Relaxed structures: Cr5Fe3

Films of Cr5Fe3 with (010) faces were cut to different thicknesses. Each has the bulk's composition, and bare surfaces. Indices refer to the conventional cell of the ordered crystal (Cmmm). On the cubic axes of the simpler crystal in which Cr and Fe aren't told apart, (010) is of the type {110}. The in-plane lattice was held at the bulk's, and all atoms relaxed.

Cr5Fe3 (Cmmm), spin-polarized, relaxed in r2SCAN:
{"group": "Cmmm", "cell": {"a": 2.845, "b": 3.985, "c": 16.074}, "sites": [["Cr", "2a", 0, 0, 0], ["Cr", "4k", 0, 0, 0.2486], ["Cr", "4l", 0, 0.5, 0.1247], ["Fe", "2d", 0, 0, 0.5], ["Fe", "4l", 0, 0.5, 0.3741]]}

Cr5Fe3 (Cmmm), spin-polarized, relaxed in PBEsol:
{"group": "Cmmm", "cell": {"a": 2.818, "b": 3.94, "c": 15.875}, "sites": [["Cr", "2a", 0, 0, 0], ["Cr", "4k", 0, 0, 0.2518], ["Cr", "4l", 0, 0.5, 0.1259], ["Fe", "2d", 0, 0, 0.5], ["Fe", "4l", 0, 0.5, 0.3754]]}

Cr5Fe3 (Cmmm), spin-polarized, relaxed in r2SCAN+rVV10:
{"group": "Cmmm", "cell": {"a": 2.837, "b": 3.974, "c": 16.025}, "sites": [["Cr", "2a", 0, 0, 0], ["Cr", "4k", 0, 0, 0.2489], ["Cr", "4l", 0, 0.5, 0.1249], ["Fe", "2d", 0, 0, 0.5], ["Fe", "4l", 0, 0.5, 0.3743]]}

The (010) surface of Cr5Fe3 (Cmmm), 3.9 Å film, spin-polarized, relaxed in r2SCAN:
16
Lattice="16.0738 0 0 0 2.8447 0 0 0 14.9702" pbc="T T F"
Fe 6.077 0 6.479
Fe 9.997 0 6.479
Cr 0 1.422 6.497
Fe 8.037 1.422 6.5
Cr 1.914 0 6.608
Cr 14.16 0 6.608
Cr 4.023 1.422 6.676
Cr 12.051 1.422 6.676
Cr 4.023 0 8.295
Cr 12.051 0 8.295
Cr 1.914 1.422 8.362
Cr 14.16 1.422 8.362
Cr 0 0 8.473
Fe 8.037 0 8.47
Fe 6.077 1.422 8.491
Fe 9.997 1.422 8.491

The (010) surface of Cr5Fe3 (Cmmm), 3.9 Å film, spin-polarized, relaxed in PBEsol:
16
Lattice="15.8753 0 0 0 2.8175 0 0 0 14.9702" pbc="T T F"
Fe 6.001 0 6.531
Fe 9.875 0 6.531
Cr 0 1.409 6.5
Fe 7.938 1.409 6.513
Cr 1.891 0 6.593
Cr 13.984 0 6.593
Cr 3.976 1.409 6.663
Cr 11.9 1.409 6.663
Cr 3.976 0 8.307
Cr 11.9 0 8.307
Cr 1.891 1.409 8.378
Fe 6.001 1.409 8.439
Fe 9.875 1.409 8.439
Cr 13.984 1.409 8.378
Cr 0 0 8.471
Fe 7.938 0 8.457

The (010) surface of Cr5Fe3 (Cmmm), 3.9 Å film, spin-polarized, relaxed in r2SCAN+rVV10:
16
Lattice="16.0249 0 0 0 2.8371 0 0 0 14.9702" pbc="T T F"
Fe 6.054 0 6.48
Fe 9.971 0 6.48
Cr 0 1.419 6.495
Fe 8.012 1.419 6.501
Cr 1.908 0 6.604
Cr 14.117 0 6.604
Cr 4.006 1.419 6.672
Cr 12.019 1.419 6.672
Cr 4.006 0 8.299
Cr 12.019 0 8.299
Cr 1.908 1.419 8.366
Cr 14.117 1.419 8.366
Cr 0 0 8.475
Fe 8.012 0 8.469
Fe 6.054 1.419 8.491
Fe 9.971 1.419 8.491

The (010) surface of Cr5Fe3 (Cmmm), 5.9 Å film, spin-polarized, relaxed in r2SCAN (doubtful):
24
Lattice="16.0738 0 0 0 2.8447 0 0 0 16.9405" pbc="T T F"
Cr 2.054 0 6.349
Cr 14.019 0 6.349
Fe 6.171 0 6.44
Fe 9.903 0 6.44
Cr 0 1.422 6.353
Cr 4.022 1.422 6.414
Cr 12.052 1.422 6.414
Fe 8.037 1.422 6.468
Cr 0 0 8.47
Cr 4.058 0 8.47
Fe 8.037 0 8.47
Cr 12.015 0 8.47
Cr 2.012 1.422 8.47
Fe 6.07 1.422 8.47
Fe 10.004 1.422 8.47
Cr 14.061 1.422 8.47
Fe 6.171 0 10.5
Fe 9.903 0 10.5
Cr 4.022 1.422 10.527
Fe 8.037 1.422 10.472
Cr 12.052 1.422 10.527
Cr 2.054 0 10.591
Cr 14.019 0 10.591
Cr 0 1.422 10.587

The (010) surface of Cr5Fe3 (Cmmm), 5.9 Å film, spin-polarized, relaxed in PBEsol (doubtful):
24
Lattice="15.8753 0 0 0 2.8175 0 0 0 16.9405" pbc="T T F"
Cr 1.982 0 6.533
Fe 5.947 0 6.525
Fe 9.928 0 6.525
Cr 13.893 0 6.533
Cr 0 1.409 6.522
Fe 7.938 1.409 6.486
Cr 3.97 1.409 6.558
Cr 11.906 1.409 6.558
Cr 0 0 8.47
Cr 3.985 0 8.47
Fe 7.938 0 8.47
Cr 11.891 0 8.47
Cr 1.98 1.409 8.47
Fe 5.987 1.409 8.47
Fe 9.888 1.409 8.47
Cr 13.895 1.409 8.47
Cr 1.982 0 10.408
Fe 5.947 0 10.416
Fe 9.928 0 10.416
Cr 13.893 0 10.408
Cr 0 1.409 10.419
Cr 3.97 1.409 10.382
Cr 11.906 1.409 10.382
Fe 7.938 1.409 10.455

The (010) surface of Cr5Fe3 (Cmmm), 5.9 Å film, spin-polarized, relaxed in r2SCAN+rVV10 (doubtful):
24
Lattice="16.0249 0 0 0 2.8371 0 0 0 16.9405" pbc="T T F"
Cr 2.047 0 6.358
Fe 6.146 0 6.442
Fe 9.879 0 6.442
Cr 13.978 0 6.358
Cr 0 1.419 6.365
Cr 4.006 1.419 6.422
Cr 12.019 1.419 6.422
Fe 8.012 1.419 6.472
Cr 0 0 8.47
Cr 4.046 0 8.47
Fe 8.012 0 8.47
Cr 11.979 0 8.47
Cr 2.006 1.419 8.47
Fe 6.049 1.419 8.47
Fe 9.975 1.419 8.47
Cr 14.019 1.419 8.47
Fe 6.146 0 10.499
Fe 9.879 0 10.499
Cr 4.006 1.419 10.519
Fe 8.012 1.419 10.468
Cr 12.019 1.419 10.519
Cr 2.047 0 10.583
Cr 13.978 0 10.583
Cr 0 1.419 10.576

The (010) surface of Cr5Fe3 (Cmmm), 7.9 Å film, spin-polarized, relaxed in r2SCAN (doubtful):
32
Lattice="16.0738 0 0 0 2.8447 0 0 0 18.9107" pbc="T T F"
Cr 2.022 0 6.168
Cr 14.052 0 6.168
Cr 0 1.422 6.173
Cr 4.016 1.422 6.263
Cr 12.058 1.422 6.263
Fe 6.174 0 6.428
Fe 9.899 0 6.428
Fe 8.037 1.422 6.482
Cr 0 0 8.314
Cr 4.006 0 8.279
Cr 12.067 0 8.279
Cr 1.997 1.422 8.306
Cr 14.076 1.422 8.306
Fe 6.03 1.422 8.441
Fe 10.044 1.422 8.441
Fe 8.037 0 8.463
Fe 8.037 1.422 10.447
Fe 6.03 0 10.469
Fe 10.044 0 10.469
Cr 1.997 0 10.605
Cr 14.076 0 10.605
Cr 0 1.422 10.597
Cr 4.006 1.422 10.632
Cr 12.067 1.422 10.632
Fe 8.037 0 12.429
Fe 6.174 1.422 12.482
Fe 9.899 1.422 12.482
Cr 4.016 0 12.648
Cr 12.058 0 12.648
Cr 0 0 12.738
Cr 2.022 1.422 12.742
Cr 14.052 1.422 12.742

The (010) surface of Cr5Fe3 (Cmmm), 7.9 Å film, spin-polarized, relaxed in PBEsol (doubtful):
32
Lattice="15.8753 0 0 0 2.8175 0 0 0 18.9107" pbc="T T F"
Cr 1.98 0 6.528
Fe 5.942 0 6.517
Fe 9.933 0 6.517
Cr 13.896 0 6.528
Cr 0 1.409 6.535
Fe 7.938 1.409 6.504
Cr 3.946 1.409 6.597
Cr 11.93 1.409 6.597
Cr 0 0 8.448
Cr 3.977 0 8.444
Cr 11.898 0 8.444
Fe 7.938 0 8.458
Cr 1.977 1.409 8.463
Fe 5.966 1.409 8.471
Fe 9.91 1.409 8.471
Cr 13.898 1.409 8.463
Cr 1.977 0 10.448
Fe 5.966 0 10.44
Fe 9.91 0 10.44
Cr 13.898 0 10.448
Cr 0 1.409 10.463
Cr 3.977 1.409 10.467
Fe 7.938 1.409 10.452
Cr 11.898 1.409 10.467
Cr 3.946 0 12.314
Cr 11.93 0 12.314
Cr 0 0 12.376
Fe 7.938 0 12.407
Cr 1.98 1.409 12.382
Fe 5.942 1.409 12.394
Fe 9.933 1.409 12.394
Cr 13.896 1.409 12.382

The (010) surface of Cr5Fe3 (Cmmm), 7.9 Å film, spin-polarized, relaxed in r2SCAN+rVV10 (doubtful):
32
Lattice="16.0249 0 0 0 2.8371 0 0 0 18.9107" pbc="T T F"
Cr 2.016 0 6.207
Cr 14.009 0 6.207
Cr 0 1.419 6.215
Cr 3.995 1.419 6.304
Cr 12.03 1.419 6.304
Fe 6.146 0 6.434
Fe 9.879 0 6.434
Fe 8.012 1.419 6.487
Cr 0 0 8.331
Cr 3.99 0 8.301
Cr 12.035 0 8.301
Cr 1.989 1.419 8.331
Cr 14.035 1.419 8.331
Fe 6.008 1.419 8.445
Fe 10.017 1.419 8.445
Fe 8.012 0 8.466
Fe 8.012 1.419 10.445
Fe 6.008 0 10.466
Fe 10.017 0 10.466
Cr 1.989 0 10.579
Cr 14.035 0 10.579
Cr 0 1.419 10.579
Cr 3.99 1.419 10.61
Cr 12.035 1.419 10.61
Fe 8.012 0 12.424
Fe 6.146 1.419 12.477
Fe 9.879 1.419 12.477
Cr 3.995 0 12.607
Cr 12.03 0 12.607
Cr 0 0 12.696
Cr 2.016 1.419 12.704
Cr 14.009 1.419 12.704

The (010) surface of Cr5Fe3 (Cmmm), 9.9 Å film, spin-polarized, relaxed in r2SCAN (doubtful):
40
Lattice="16.0738 0 0 0 2.8447 0 0 0 20.881" pbc="T T F"
Cr 2.067 0 6.216
Cr 14.006 0 6.216
Cr 0 1.422 6.205
Cr 4.025 1.422 6.311
Cr 12.049 1.422 6.311
Fe 6.168 0 6.359
Fe 9.906 0 6.359
Fe 8.037 1.422 6.433
Cr 0 0 8.32
Cr 2.014 1.422 8.33
Cr 14.06 1.422 8.33
Cr 4.052 0 8.369
Fe 8.037 0 8.428
Cr 12.022 0 8.369
Fe 6.055 1.422 8.392
Fe 10.019 1.422 8.392
Cr 2.018 0 10.44
Fe 6.103 0 10.44
Fe 9.971 0 10.44
Cr 14.056 0 10.44
Cr 0 1.422 10.44
Cr 4.008 1.422 10.44
Fe 8.037 1.422 10.44
Cr 12.066 1.422 10.44
Cr 4.052 0 12.512
Fe 8.037 0 12.453
Cr 12.022 0 12.512
Fe 6.055 1.422 12.489
Fe 10.019 1.422 12.489
Cr 0 0 12.561
Cr 2.014 1.422 12.551
Cr 14.06 1.422 12.551
Fe 8.037 1.422 14.447
Fe 6.168 0 14.522
Fe 9.906 0 14.522
Cr 4.025 1.422 14.57
Cr 12.049 1.422 14.57
Cr 2.067 0 14.665
Cr 14.006 0 14.665
Cr 0 1.422 14.676

The (010) surface of Cr5Fe3 (Cmmm), 9.9 Å film, spin-polarized, relaxed in PBEsol (doubtful):
40
Lattice="15.8753 0 0 0 2.8175 0 0 0 20.881" pbc="T T F"
Cr 1.982 0 6.54
Fe 5.95 0 6.54
Fe 9.925 0 6.54
Cr 13.893 0 6.54
Cr 0 1.409 6.537
Fe 7.938 1.409 6.489
Cr 3.965 1.409 6.584
Cr 11.91 1.409 6.584
Cr 0 0 8.452
Cr 3.989 0 8.453
Fe 7.938 0 8.462
Cr 11.886 0 8.453
Cr 1.985 1.409 8.455
Fe 5.976 1.409 8.478
Fe 9.899 1.409 8.478
Cr 13.891 1.409 8.455
Cr 1.991 0 10.44
Fe 5.946 0 10.44
Fe 9.929 0 10.44
Cr 13.884 0 10.44
Cr 0 1.409 10.44
Cr 3.988 1.409 10.44
Fe 7.938 1.409 10.44
Cr 11.888 1.409 10.44
Cr 0 0 12.429
Cr 3.989 0 12.428
Fe 7.938 0 12.419
Cr 11.886 0 12.428
Cr 1.985 1.409 12.426
Fe 5.976 1.409 12.403
Fe 9.899 1.409 12.403
Cr 13.891 1.409 12.426
Cr 1.982 0 14.341
Fe 5.95 0 14.341
Fe 9.925 0 14.341
Cr 13.893 0 14.341
Cr 0 1.409 14.344
Cr 3.965 1.409 14.297
Cr 11.91 1.409 14.297
Fe 7.938 1.409 14.392

The (010) surface of Cr5Fe3 (Cmmm), 9.9 Å film, spin-polarized, relaxed in r2SCAN+rVV10 (doubtful):
40
Lattice="16.0249 0 0 0 2.8371 0 0 0 20.881" pbc="T T F"
Cr 2.062 0 6.237
Cr 13.963 0 6.237
Cr 0 1.419 6.229
Cr 4.011 1.419 6.331
Cr 12.014 1.419 6.331
Fe 6.145 0 6.37
Fe 9.88 0 6.37
Fe 8.012 1.419 6.443
Cr 0 0 8.332
Cr 2.008 1.419 8.342
Cr 14.017 1.419 8.342
Cr 4.04 0 8.379
Fe 8.012 0 8.434
Cr 11.985 0 8.379
Fe 6.035 1.419 8.402
Fe 9.99 1.419 8.402
Cr 2.013 0 10.44
Fe 6.081 0 10.44
Fe 9.944 0 10.44
Cr 14.012 0 10.44
Cr 0 1.419 10.44
Cr 3.997 1.419 10.44
Fe 8.012 1.419 10.44
Cr 12.028 1.419 10.44
Fe 8.012 0 12.447
Cr 0 0 12.549
Cr 4.04 0 12.502
Cr 11.985 0 12.502
Cr 2.008 1.419 12.539
Fe 6.035 1.419 12.479
Fe 9.99 1.419 12.479
Cr 14.017 1.419 12.539
Fe 8.012 1.419 14.438
Fe 6.145 0 14.511
Fe 9.88 0 14.511
Cr 4.011 1.419 14.55
Cr 12.014 1.419 14.55
Cr 2.062 0 14.644
Cr 13.963 0 14.644
Cr 0 1.419 14.652
